Crystal record: V2PtPdGa2 (P-6m2)

V2PtPdGa2 was derived from Ti2PtPdGa2 (P-6m2) by replacing Ti by V.

How was it computed?
We optimised the atoms and lattice with plane-wave r2SCAN in our DFT code, keeping the symmetry. We then ran the hybrid HSE06 (our DFT code) on the result. For comparison we relaxed it with PBEsol (our DFT code).

Computing times, on virtual CPUs of a shared AMD EPYC server
Method | k-points | One run
r2SCAN (our DFT code) | 9×9×7 | 36 s on 1 CPU
r2SCAN (GPAW) | 9×9×7 | not given
PBEsol (our DFT code) | 9×9×7 | 26 s on 1 CPU
OFR2 (VASP) | 9×9×7 | not given
HSE06 (our DFT code) | 7×7×6 | 52 s on 4 CPUs
HSEsol (our DFT code) | 7×7×6 | 48 s on 4 CPUs
RPA@r2SCAN (VASP) | n/a | not given
PBEsol+DMFT (w2dynamics) | 14×14×10 | not given
One run is the wall time to compute the 6-atom cell from scratch, at fixed geometry with those k-points, plus any analysis of its bands, orbitals and charges, which differs between methods. The RPA's time for a cell covers about twenty starts of its program, on the primitive cell and several k-meshes, which count as one run. DMFT's k-points and times are for primitive cells, which can have fewer atoms, and one run covers its bands and all the iterations of its loop.

The properties listed below are for a state without spin. A further run found that under PBEsol a magnetic state lies lower, so the missing moment comes from the set-up and isn't that functional's prediction. Bulk V2PtPdGa2 was computed without spin, since parallel spins gain little or nothing in it. At its relaxed geometry under PBEsol, an antiparallel start keeps its moments and ends about 20 meV per magnetic atom lower, so the moment, gap and stability given are not the ground state's. HSE06 tends to make a metal's bands too wide and its moments too large, so a GGA is often nearer to measurement. The density of states is a broadened average over interpolated bands, and can be 20% or more from the value at the Fermi level itself.

Where are the atoms?
data_V2PtPdGa2
_symmetry_space_group_name_H-M 'P-6m2'
_symmetry_Int_Tables_number 187
_cell_length_a 4.352
_cell_length_b 4.352
_cell_length_c 5.226
_cell_angle_alpha 90
_cell_angle_beta 90
_cell_angle_gamma 120
loop_
_atom_site_label
_atom_site_fract_x
_atom_site_fract_y
_atom_site_fract_z
V1 0 0 0.2275
Ga1 0.3333 0.6667 0.5
Ga2 0.6667 0.3333 0
Pd1 0.3333 0.6667 0
Pt1 0.6667 0.3333 0.5

What does the calculation predict?
Property | r2SCAN | HSE06 | PBEsol
Formation energy (eV/atom) | −0.426 | n/a | −0.424
Volume per atom (Å³) | 14.28 | n/a | 14.04
Bulk modulus (GPa) | n/a | n/a | 186
Density of states at E_F (states/eV per atom) | 0.80 | 0.56 | 0.89
Highest phonon at Γ (cm⁻¹) | n/a | n/a | 242

It has no band gap in r2SCAN, and the states at the Fermi level are mainly V d. It has none in HSE06 or HSEsol either. Dynamical mean-field theory (PBEsol+DMFT in w2dynamics; U = 5.1 eV and J = 0.7 eV on Pd d; U = 4.9 eV and J = 0.64 eV on V d) describes the paramagnet at 600 K. Such results depend on U and J. The paramagnet is a metal whose quasiparticles are damped, so its mass enhancement is rough. It has a mass enhancement of 1.8 and unscreened d moments of up to 1.0 μB.

What is known of its stability?
At 0 K, PBEsol finds no imaginary vibration at the zone centre. The RPA's numerical error is about 5 meV per atom in a crystal with a clear gap and 15 in one without, or at times three times that, so it doesn't resolve smaller differences. In RPA@r2SCAN (VASP), at the r2SCAN geometry, this crystal's formation energy from the elements is −0.483 eV/atom.